Relaxed structures from a DFT study of interstitial Al in TiO2 (I41/amd)

They can include metastable forms and reference structures, such as a clean host or a free molecule. Learned potentials proposed many of the starting structures, and made any amorphous part.

A periodic cell (AlO48Ti24, charge +3), relaxed in r2SCAN:
73
Lattice="0 0 9.58 -7.5551 7.5551 0 -9.4438 -1.8888 4.79" pbc="T T T"
Ti -3.726 2.863 1.19
Ti -7.423 6.71 1.188
O -9.446 6.375 1.506
O -5.628 2.844 1.588
O -7.558 2.748 3.141
O -11.329 6.674 3.139
O -7.558 6.672 3.136
O -3.776 2.822 3.181
Ti -5.691 -0.938 3.598
Ti -9.43 2.743 3.559
Ti -5.646 2.816 3.6
Ti -9.464 6.686 3.559
O -9.43 4.717 3.94
O -9.449 0.915 3.959
O -5.657 0.939 3.998
O -1.875 0.96 3.958
O -13.152 4.723 3.992
O -5.712 4.713 3.99
O -9.44 2.822 5.508
O -9.478 6.613 5.511
O -5.634 -0.954 5.575
O -9.508 -0.933 5.585
O -13.18 2.847 5.567
O -5.726 2.836 5.576
Ti -9.44 4.716 5.797
Ti -5.668 0.942 5.982
Ti -1.911 0.926 5.98
Ti -9.425 0.952 5.979
Ti -13.177 4.733 5.961
Ti -5.708 4.704 5.962
O -7.558 0.915 6.374
O -11.316 0.986 6.388
O -3.778 0.992 6.374
O -15.064 4.705 6.357
O -11.236 4.717 6.459
O -7.657 4.723 6.462
O -5.667 0.928 7.952
O -1.901 0.871 7.954
O -9.434 0.992 7.954
O -13.244 4.716 7.96
O -5.643 4.727 7.957
Ti -7.55 0.927 8.357
Ti -3.786 0.949 8.354
Ti -11.322 0.972 8.35
Ti -15.132 4.716 8.392
Ti -11.414 4.733 8.359
Ti -7.473 4.694 8.364
O -9.444 4.716 8.519
O -7.545 -0.953 8.787
O -11.419 2.831 8.801
O -7.447 2.816 8.8
O -3.782 2.832 8.786
O -11.425 6.618 8.801
O -7.468 6.603 8.807
O -11.276 0.925 10.371
O -7.625 0.918 10.374
O -3.725 0.964 10.376
O -15.174 4.698 10.356
O -11.274 4.72 10.415
Al -9.445 4.72 10.364
O -7.616 4.713 10.416
Ti -7.608 -0.983 10.766
Ti -11.467 2.727 10.763
Ti -7.42 2.716 10.772
Ti -11.473 6.72 10.767
O -13.269 2.839 11.146
O -9.445 3.064 11.087
O -9.463 -0.981 11.179
O -5.709 -0.953 11.162
O -11.33 2.757 12.713
O -7.557 -0.958 12.76
Ti -9.458 -0.99 13.14
Ti -13.2 2.828 13.184

A periodic cell (AlO96Ti48, charge +3), relaxed in r2SCAN:
145
Lattice="0 -7.5551 9.58 0 7.5551 9.58 -11.3326 -7.5551 0" pbc="T T T"
O -3.717 -2.832 0.826
Ti -11.198 -8.39 1.192
Ti -7.611 -4.722 1.173
O -1.89 -1.184 1.496
O -5.705 -4.71 1.584
O -3.772 -4.785 3.144
O -3.772 -0.877 3.144
O -0.006 -0.88 3.144
O -7.562 -4.707 3.178
Ti -9.424 -8.494 3.602
Ti -9.449 -4.724 3.595
Ti -5.689 -4.724 3.603
Ti -1.892 -0.936 3.591
O -1.888 -2.831 3.949
O -9.429 -6.605 3.99
O -5.68 -6.614 3.991
O -5.622 -2.832 3.972
O -1.888 0.944 3.965
O -1.89 -4.718 5.531
O -1.892 -0.945 5.531
O -9.441 -8.5 5.561
O -9.484 -4.716 5.583
O -5.674 -4.718 5.561
O -5.675 -0.945 5.561
O -1.891 2.823 5.568
Ti -9.456 -10.387 5.958
Ti -9.438 -6.609 5.977
Ti -5.676 -6.611 5.979
Ti -9.406 -2.832 5.965
Ti -5.653 -2.832 5.957
Ti -1.887 -2.832 5.954
Ti -1.89 0.95 5.982
O -7.557 -6.609 6.375
O -3.777 -6.584 6.382
O -7.555 -2.832 6.357
O -3.771 -2.832 6.364
O -0.007 -2.831 6.365
O -3.776 0.922 6.381
O -0.005 0.922 6.382
O -0.077 4.722 6.461
O -9.456 -10.386 7.942
O -5.655 -2.831 7.94
O -1.889 -2.833 7.941
O -1.891 -6.658 7.958
O -9.442 -6.621 7.958
O -5.672 -6.597 7.959
O -9.404 -2.829 7.956
O -5.672 0.934 7.959
O -1.89 0.995 7.958
Ti -11.329 -6.617 8.346
Ti -3.785 -6.6 8.345
Ti -11.231 -2.834 8.343
Ti -3.768 -2.83 8.348
Ti -0.011 -2.833 8.35
Ti -3.785 0.941 8.345
Ti -7.601 -10.386 8.373
Ti -7.558 -6.608 8.369
Ti -7.51 -2.83 8.372
Ti -7.558 0.947 8.37
O -1.889 4.723 8.487
O -7.568 -8.499 8.776
O -3.879 -8.49 8.796
O -11.232 -4.727 8.796
O -7.543 -4.718 8.775
O -3.776 -4.721 8.775
O -0.001 -4.721 8.776
O -11.234 -0.936 8.797
O -7.541 -0.944 8.776
O -3.775 -0.942 8.774
O -0.003 -0.942 8.775
O -3.878 2.828 8.796
O -11.328 -10.386 10.348
O -3.784 -2.831 10.347
Al -1.89 4.723 10.335
O -7.594 -10.386 10.354
O -7.555 -6.608 10.357
O -3.721 -6.589 10.372
O -0.062 -6.59 10.374
O -7.519 -2.831 10.352
O -7.557 0.946 10.358
O -3.721 0.926 10.372
O -0.06 0.927 10.372
O -0.063 4.723 10.407
Ti -7.612 -8.497 10.753
Ti -3.914 -8.388 10.771
Ti -11.197 -4.829 10.772
Ti -7.498 -4.721 10.753
Ti -3.767 -4.689 10.766
Ti -0.01 -4.69 10.767
Ti -3.768 -0.974 10.766
Ti -0.01 -0.974 10.767
Ti -7.498 -0.942 10.753
Ti -3.913 2.726 10.771
O -1.89 3.075 11.075
O -9.462 -12.289 11.176
O -9.462 -8.481 11.176
O -5.706 -8.507 11.164
O -9.405 -4.711 11.164
O -5.649 -4.733 11.176
O -1.889 -4.683 11.177
O -9.406 -0.952 11.163
O -1.89 -0.978 11.177
O -5.65 -0.928 11.176
O -0.006 2.771 12.723
O -7.563 -8.512 12.759
O -7.548 -4.705 12.758
O -3.774 -4.713 12.756
O -0.004 -4.713 12.756
O -7.548 -0.959 12.758
O -3.774 -0.951 12.755
O -0.005 -0.95 12.756
Ti -1.889 -4.759 13.148
Ti -1.891 -0.904 13.147
Ti -9.451 -8.493 13.175
Ti -5.691 -8.493 13.183
Ti -9.42 -4.724 13.181
Ti -5.661 -4.724 13.176
Ti -5.662 -0.939 13.176
Ti -1.888 2.828 13.172
O -1.889 0.948 13.544
O -9.452 -10.387 13.581
O -9.43 -6.613 13.57
O -5.679 -6.605 13.571
O -9.485 -2.832 13.553
O -5.656 -2.832 13.583
O -1.887 -2.831 13.582
O -9.441 -4.718 15.141
O -1.892 -0.931 15.148
O -9.484 -8.501 15.163
O -5.632 -4.717 15.164
O -5.631 -0.947 15.164
Ti -1.888 -2.832 15.439
Ti -5.704 -2.832 15.547
Ti -9.438 -6.61 15.558
Ti -5.676 -6.608 15.56
Ti -1.891 0.941 15.563
O -7.556 -2.831 15.939
O -7.557 -6.609 15.956
O -3.702 -2.831 16.041
O -0.005 0.97 15.962
O -9.442 -6.597 17.539
O -5.707 -2.832 17.538
Ti -11.33 -6.604 17.926
Ti -3.88 -2.83 17.922
O -7.569 -4.718 18.356

A periodic cell (AlO48Ti24, charge +3), relaxed in HSE06:
73
Lattice="0 0 9.58 -7.5551 7.5551 0 -9.4438 -1.8888 4.79" pbc="T T T"
Ti -3.725 2.862 1.189
Ti -7.414 6.717 1.187
O -9.443 6.376 1.509
O -5.632 2.839 1.597
O -7.563 2.746 3.13
O -11.325 6.68 3.129
O -7.556 6.676 3.124
O -3.78 2.825 3.167
Ti -5.69 -0.938 3.602
Ti -9.43 2.736 3.562
Ti -5.647 2.816 3.601
Ti -9.464 6.694 3.562
O -9.448 0.916 3.97
O -5.661 0.939 4.01
O -1.879 0.961 3.969
O -13.162 4.721 4.004
O -9.435 4.717 3.959
O -5.711 4.713 4.002
O -9.439 2.82 5.493
O -9.469 6.615 5.495
O -5.636 -0.956 5.565
O -9.487 -0.932 5.576
O -13.179 2.846 5.555
O -5.715 2.838 5.565
Ti -9.441 4.716 5.786
Ti -5.667 0.942 5.983
Ti -1.91 0.925 5.983
Ti -9.423 0.952 5.983
Ti -13.181 4.734 5.96
Ti -5.704 4.703 5.96
O -7.56 0.92 6.386
O -11.319 0.977 6.399
O -3.777 0.977 6.386
O -15.065 4.712 6.365
O -11.226 4.72 6.472
O -7.667 4.718 6.472
O -5.667 0.932 7.941
O -1.898 0.878 7.943
O -9.436 0.99 7.943
O -13.242 4.716 7.947
O -5.647 4.723 7.945
Ti -11.326 0.975 8.349
Ti -7.551 0.93 8.355
Ti -3.786 0.948 8.353
Ti -15.133 4.719 8.393
Ti -11.415 4.735 8.361
Ti -7.474 4.694 8.365
O -9.444 4.717 8.519
O -7.546 -0.951 8.798
O -11.423 2.828 8.812
O -7.45 2.816 8.811
O -3.782 2.83 8.797
O -11.43 6.618 8.813
O -7.465 6.607 8.816
O -15.168 4.699 10.345
O -11.295 0.924 10.363
O -7.607 0.919 10.365
O -3.737 0.963 10.367
O -11.276 4.719 10.409
Al -9.446 4.719 10.364
O -7.615 4.714 10.407
Ti -7.608 -0.982 10.767
Ti -11.476 2.719 10.763
Ti -7.414 2.71 10.771
Ti -11.478 6.727 10.768
O -9.446 3.062 11.092
O -9.46 -0.975 11.19
O -5.704 -0.952 11.173
O -13.268 2.833 11.154
O -7.552 -0.956 12.748
O -11.332 2.753 12.703
Ti -9.455 -0.99 13.138
Ti -13.201 2.825 13.186

A periodic cell (AlO48Ti24, charge +2, net moment 1 μB), relaxed in HSE06:
73
Lattice="0 0 9.58 -7.5551 7.5551 0 -9.4438 -1.8888 4.79" pbc="T T T"
Ti -3.728 2.866 1.188
Ti -7.416 6.718 1.192
O -9.448 6.374 1.506
O -5.638 2.843 1.595
O -7.569 2.749 3.131
O -11.328 6.681 3.129
O -7.566 6.673 3.127
O -3.785 2.833 3.169
Ti -5.682 -0.937 3.609
Ti -9.428 2.739 3.567
Ti -5.646 2.818 3.606
Ti -9.459 6.69 3.566
O -9.457 0.914 3.966
O -5.666 0.938 4.003
O -1.882 0.963 3.966
O -13.162 4.716 3.998
O -9.446 4.715 3.953
O -5.725 4.715 4
O -9.426 2.817 5.494
O -9.458 6.618 5.495
O -5.627 -0.955 5.565
O -9.474 -0.933 5.576
O -13.174 2.835 5.552
O -5.708 2.84 5.565
Ti -9.445 4.718 5.787
Ti -5.674 0.941 5.981
Ti -1.918 0.926 5.984
Ti -9.425 0.956 5.987
Ti -13.183 4.739 5.962
Ti -5.713 4.701 5.958
O -7.561 0.919 6.388
O -11.325 0.973 6.399
O -3.769 0.966 6.387
O -15.071 4.716 6.366
O -11.219 4.714 6.473
O -7.661 4.714 6.476
O -5.663 0.933 7.946
O -1.893 0.876 7.946
O -9.437 0.993 7.948
O -5.642 4.723 7.949
O -13.243 4.714 7.954
Ti -3.785 0.944 8.349
Ti -11.326 0.971 8.346
Ti -7.549 0.928 8.351
Ti -15.13 4.717 8.391
Ti -11.415 4.729 8.356
Ti -7.471 4.694 8.364
O -9.44 4.718 8.523
O -7.557 -0.945 8.796
O -11.419 2.831 8.81
O -7.452 2.821 8.81
O -3.778 2.826 8.791
O -11.425 6.616 8.809
O -7.467 6.606 8.814
O -15.164 4.707 10.345
O -11.301 0.927 10.363
O -7.604 0.924 10.367
O -3.74 0.959 10.366
O -11.276 4.721 10.408
Al -9.447 4.72 10.364
O -7.617 4.714 10.41
Ti -7.613 -0.983 10.765
Ti -11.48 2.721 10.762
Ti -7.416 2.712 10.772
Ti -11.481 6.726 10.767
O -9.447 3.066 11.089
O -9.453 -0.974 11.191
O -5.704 -0.952 11.172
O -13.267 2.83 11.151
O -7.55 -0.957 12.749
O -11.331 2.754 12.701
Ti -9.447 -0.988 13.139
Ti -13.197 2.824 13.188

A periodic cell (AlO48Ti24, charge +3), relaxed in DD-RSH-CAM:
73
Lattice="0 0 9.58 -7.5551 7.5551 0 -9.4438 -1.8888 4.79" pbc="T T T"
Ti -3.729 2.86 1.188
Ti -7.414 6.718 1.185
O -9.442 6.365 1.514
O -5.636 2.836 1.606
O -7.565 2.746 3.119
O -11.322 6.682 3.119
O -7.556 6.679 3.113
O -3.782 2.827 3.156
Ti -5.688 -0.938 3.601
Ti -9.432 2.741 3.561
Ti -5.648 2.816 3.602
Ti -9.461 6.69 3.562
O -9.447 0.92 3.979
O -5.663 0.939 4.019
O -1.882 0.958 3.979
O -13.17 4.72 4.014
O -9.438 4.718 3.968
O -5.708 4.714 4.013
O -13.182 2.845 5.546
O -9.44 2.822 5.481
O -9.463 6.614 5.483
O -5.641 -0.957 5.554
O -9.47 -0.932 5.565
O -5.705 2.839 5.555
Ti -9.442 4.717 5.787
Ti -5.667 0.942 5.982
Ti -1.909 0.926 5.983
Ti -9.425 0.952 5.983
Ti -13.185 4.733 5.961
Ti -5.701 4.704 5.961
O -7.559 0.926 6.396
O -11.321 0.969 6.406
O -3.776 0.966 6.396
O -15.067 4.715 6.376
O -11.22 4.722 6.482
O -7.672 4.716 6.482
O -5.667 0.934 7.932
O -1.896 0.886 7.934
O -9.438 0.984 7.934
O -13.239 4.717 7.937
O -5.651 4.72 7.936
Ti -11.329 0.97 8.347
Ti -7.55 0.931 8.353
Ti -3.786 0.947 8.351
Ti -15.13 4.72 8.394
Ti -11.412 4.732 8.366
Ti -7.477 4.696 8.368
O -9.445 4.717 8.531
O -7.549 -0.951 8.807
O -11.423 2.827 8.822
O -7.454 2.819 8.821
O -3.781 2.829 8.806
O -11.428 6.615 8.823
O -7.465 6.609 8.824
O -15.161 4.7 10.336
O -11.309 0.923 10.353
O -7.593 0.921 10.355
O -3.749 0.961 10.356
O -11.263 4.718 10.4
Al -9.446 4.719 10.366
O -7.627 4.715 10.398
Ti -7.604 -0.98 10.766
Ti -11.476 2.719 10.763
Ti -7.415 2.712 10.77
Ti -11.477 6.725 10.768
O -9.447 3.072 11.096
O -9.458 -0.97 11.198
O -5.7 -0.95 11.183
O -13.266 2.829 11.165
O -7.551 -0.956 12.737
O -11.333 2.751 12.693
Ti -9.451 -0.984 13.137
Ti -13.204 2.823 13.186

A periodic cell (AlO48Ti24, charge +2, net moment 1 μB), relaxed in DD-RSH-CAM:
73
Lattice="0 0 9.58 -7.5551 7.5551 0 -9.4438 -1.8888 4.79" pbc="T T T"
Ti -3.73 2.86 1.161
Ti -7.422 6.715 1.215
O -9.453 6.364 1.526
O -5.637 2.827 1.6
O -7.573 2.759 3.118
O -3.779 2.856 3.145
O -11.336 6.694 3.117
O -7.592 6.691 3.143
Ti -5.685 -0.944 3.605
Ti -9.434 2.734 3.564
Ti -5.64 2.825 3.594
Ti -9.466 6.697 3.571
O -9.456 0.912 3.971
O -5.667 0.979 3.982
O -1.901 0.971 3.976
O -13.162 4.724 3.97
O -9.46 4.717 3.956
O -5.736 4.729 4.014
O -5.647 -0.876 5.502
O -13.179 2.772 5.496
O -9.425 2.812 5.472
O -5.708 2.856 5.544
O -9.449 6.622 5.479
O -9.477 -0.926 5.564
Ti -9.43 4.714 5.784
Ti -9.426 0.944 5.982
Ti -5.672 0.934 5.953
Ti -1.912 0.933 5.985
Ti -13.172 4.733 5.975
Ti -5.698 4.707 5.967
O -7.563 0.944 6.395
O -11.317 0.958 6.404
O -3.773 0.971 6.389
O -15.127 4.712 6.433
O -11.125 4.716 6.534
O -7.676 4.718 6.503
O -5.669 0.917 7.919
O -1.894 0.862 7.927
O -9.435 0.987 7.929
O -5.649 4.715 7.935
O -13.231 4.708 7.987
Ti -7.54 0.931 8.348
Ti -3.79 0.941 8.342
Ti -11.332 0.972 8.339
Ti -15.121 4.72 8.386
Ti -11.406 4.73 8.374
Ti -7.481 4.702 8.389
O -9.421 4.714 8.579
O -7.559 -0.946 8.805
O -11.399 2.818 8.824
O -7.448 2.815 8.826
O -3.778 2.796 8.771
O -11.417 6.608 8.82
O -7.459 6.607 8.836
O -3.743 0.948 10.347
O -11.299 0.923 10.356
O -7.603 0.92 10.354
O -15.173 4.706 10.35
O -11.266 4.712 10.412
Al -9.443 4.715 10.391
O -7.616 4.711 10.422
Ti -7.606 -0.985 10.766
Ti -11.48 2.719 10.765
Ti -7.414 2.705 10.774
Ti -11.484 6.723 10.766
O -13.269 2.834 11.143
O -9.447 3.061 11.101
O -9.458 -0.968 11.198
O -5.706 -0.951 11.164
O -7.558 -0.949 12.731
O -11.333 2.743 12.688
Ti -9.446 -0.992 13.14
Ti -13.206 2.833 13.192
